Computed properties of CdHg3ZnSe5 (Imm2)

The starting structure is that of CdHg4Se5 (I-4m2), with 1/4 of the Hg replaced by Zn in one ordered arrangement.

Method
Structure relaxed by r2SCAN in our DFT code. Also run on that structure: the hybrid HSE06 (VASP). Relaxed separately: PBEsol (our DFT code).

Computing times, on virtual CPUs of a shared AMD EPYC server
Method | k-points | One run
r2SCAN (our DFT code) | 6×6×6 | 3.3 min on 1 CPU
r2SCAN (VASP) | 6×6×6 | not given
PBEsol (our DFT code) | 6×6×6 | 1.9 min on 1 CPU
r2SCAN+D4 (our DFT code) | 6×6×6 | 2.2 min on 1 CPU
HSE06 (VASP) | 4×4×4 | not given
HISS (our DFT code) | 4×4×4 | 1.9 min on 4 CPUs
One run is the wall time to compute the 10-atom cell from scratch, at fixed geometry with those k-points, plus any analysis of its bands, orbitals and charges, which differs between methods. Semilocal runs correct the energies, forces and stresses of HISS (our DFT code) for a coarse k-mesh, and a single run's time leaves them out.

Spin-orbit coupling is left out of the properties listed below, though the crystal holds Hg.

Properties
Property | Method and value
Band gap (eV) | r2SCAN gives 0.03, HSE06 gives 0.52, PBEsol gives 0.00
Formation energy (eV/atom) | r2SCAN gives −0.461, PBEsol gives −0.360
Volume per atom (Å³) | r2SCAN gives 27.93, PBEsol gives 27.30
Bulk modulus (GPa) | PBEsol gives 54
Shear modulus (GPa) | PBEsol gives 16
Debye temperature from elasticity (K) | PBEsol gives 168

The r2SCAN gap is so narrow that the bands may be crossed or inverted. The hybrid HISS in our DFT code disagrees on the band gap, giving 0.84 eV.

Stability
At 0 K, PBEsol finds no imaginary vibration at the zone centre.

Structure
{"space_group": "Imm2 (No. 44)", "abc_angstrom": [4.276, 4.276, 30.546], "angles": [90, 90, 90], "sites": [["Zn", "2a", 0, 0, 0.3002], ["Se", "2b", 0, 0.5, 0.2583], ["Se", "2b", 0.5, 0, 0.3422], ["Se", "2b", 0, 0.5, 0.4469], ["Se", "2b", 0, 0.5, 0.0491], ["Se", "2b", 0.5, 0, 0.1536], ["Cd", "2a", 0, 0, 0.498], ["Hg", "2a", 0, 0, 0.1014], ["Hg", "2a", 0, 0, 0.7058], ["Hg", "2a", 0, 0, 0.8946]]}